Relaxed structures: Cr2B

The amount of Cl in Cr2B was varied, by putting it in place of one B atom in cells of 24 and 12 atoms. In each cell the atoms and the lattice relaxed.

Cl substituting for B in Cr2B (I4/mcm), 12.5% Cl, relaxed in r2SCAN (our DFT code):
{"group": "I422", "cell": {"a": 7.276, "c": 8.607}, "sites": [["B", "2a", 0, 0, 0], ["B", "4c", 0, 0.5, 0], ["B", "4d", 0, 0.5, 0.25], ["B", "4e", 0, 0, 0.2184], ["Cl", "2b", 0, 0, 0.5], ["Cr", "16k", 0.0848, 0.2525, 0.3676], ["Cr", "16k", 0.0849, 0.2528, 0.8764]]}

Cl substituting for B in Cr2B (I4/mcm), 12.5% Cl, relaxed in PBEsol (our DFT code):
{"group": "I422", "cell": {"a": 7.242, "c": 8.572}, "sites": [["B", "2a", 0, 0, 0], ["B", "4c", 0, 0.5, 0], ["B", "4d", 0, 0.5, 0.25], ["B", "4e", 0, 0, 0.2201], ["Cl", "2b", 0, 0, 0.5], ["Cr", "16k", 0.0848, 0.252, 0.3681], ["Cr", "16k", 0.0856, 0.2528, 0.8767]]}

Cl substituting for B in Cr2B (I4/mcm), 12.5% Cl, relaxed in r2SCAN-L (VASP):
{"group": "I422", "cell": {"a": 7.286, "c": 8.62}, "sites": [["B", "2a", 0, 0, 0], ["B", "4c", 0, 0.5, 0], ["B", "4d", 0, 0.5, 0.25], ["B", "4e", 0, 0, 0.2169], ["Cl", "2b", 0, 0, 0.5], ["Cr", "16k", 0.0856, 0.2531, 0.8765], ["Cr", "16k", 0.0861, 0.2534, 0.3668]]}

Cl substituting for B in Cr2B (I4/mcm), 12.5% Cl, relaxed in HSE06 (our DFT code):
{"group": "I422", "cell": {"a": 7.223, "c": 8.544}, "sites": [["B", "2a", 0, 0, 0], ["B", "4c", 0, 0.5, 0], ["B", "4d", 0, 0.5, 0.25], ["B", "4e", 0, 0, 0.2185], ["Cl", "2b", 0, 0, 0.5], ["Cr", "16k", 0.0823, 0.253, 0.8759], ["Cr", "16k", 0.0848, 0.2518, 0.3658]]}

Cl substituting for B in Cr2B (I4/mcm), 12.5% Cl, relaxed in LDA (CP2K):
{"group": "I422", "cell": {"a": 7.169, "c": 8.503}, "sites": [["B", "2a", 0, 0, 0], ["B", "4c", 0, 0.5, 0], ["B", "4d", 0, 0.5, 0.25], ["B", "4e", 0, 0, 0.2201], ["Cl", "2b", 0, 0, 0.5], ["Cr", "16k", 0.085, 0.252, 0.368], ["Cr", "16k", 0.086, 0.2528, 0.8767]]}

Cl substituting for B in Cr2B (I4/mcm), 25% Cl, relaxed in r2SCAN (our DFT code) (doubtful):
{"group": "P422", "cell": {"a": 5.15, "c": 4.397}, "sites": [["B", "1b", 0, 0, 0.5], ["B", "1c", 0.5, 0.5, 0], ["B", "1d", 0.5, 0.5, 0.5], ["Cl", "1a", 0, 0, 0], ["Cr", "8p", 0.1688, 0.3402, 0.2611]]}

Cl substituting for B in Cr2B (I4/mcm), 25% Cl, relaxed in PBEsol (our DFT code):
{"group": "P422", "cell": {"a": 5.126, "c": 4.375}, "sites": [["B", "1b", 0, 0, 0.5], ["B", "1c", 0.5, 0.5, 0], ["B", "1d", 0.5, 0.5, 0.5], ["Cl", "1a", 0, 0, 0], ["Cr", "8p", 0.1683, 0.3398, 0.2597]]}

Cl substituting for B in Cr2B (I4/mcm), 25% Cl, relaxed in r2SCAN-L (VASP):
{"group": "P422", "cell": {"a": 5.157, "c": 4.421}, "sites": [["B", "1b", 0, 0, 0.5], ["B", "1c", 0.5, 0.5, 0], ["B", "1d", 0.5, 0.5, 0.5], ["Cl", "1a", 0, 0, 0], ["Cr", "8p", 0.1687, 0.3422, 0.2625]]}

Cl substituting for B in Cr2B (I4/mcm), 25% Cl, relaxed in HSE06 (our DFT code):
{"group": "P422", "cell": {"a": 5.106, "c": 4.367}, "sites": [["B", "1b", 0, 0, 0.5], ["B", "1c", 0.5, 0.5, 0], ["B", "1d", 0.5, 0.5, 0.5], ["Cl", "1a", 0, 0, 0], ["Cr", "8p", 0.1688, 0.3387, 0.2629]]}

Cl substituting for B in Cr2B (I4/mcm), 25% Cl, relaxed in LDA (CP2K):
{"group": "P422", "cell": {"a": 5.072, "c": 4.339}, "sites": [["B", "1b", 0, 0, 0.5], ["B", "1c", 0.5, 0.5, 0], ["B", "1d", 0.5, 0.5, 0.5], ["Cl", "1a", 0, 0, 0], ["Cr", "8p", 0.1681, 0.3401, 0.2596]]}
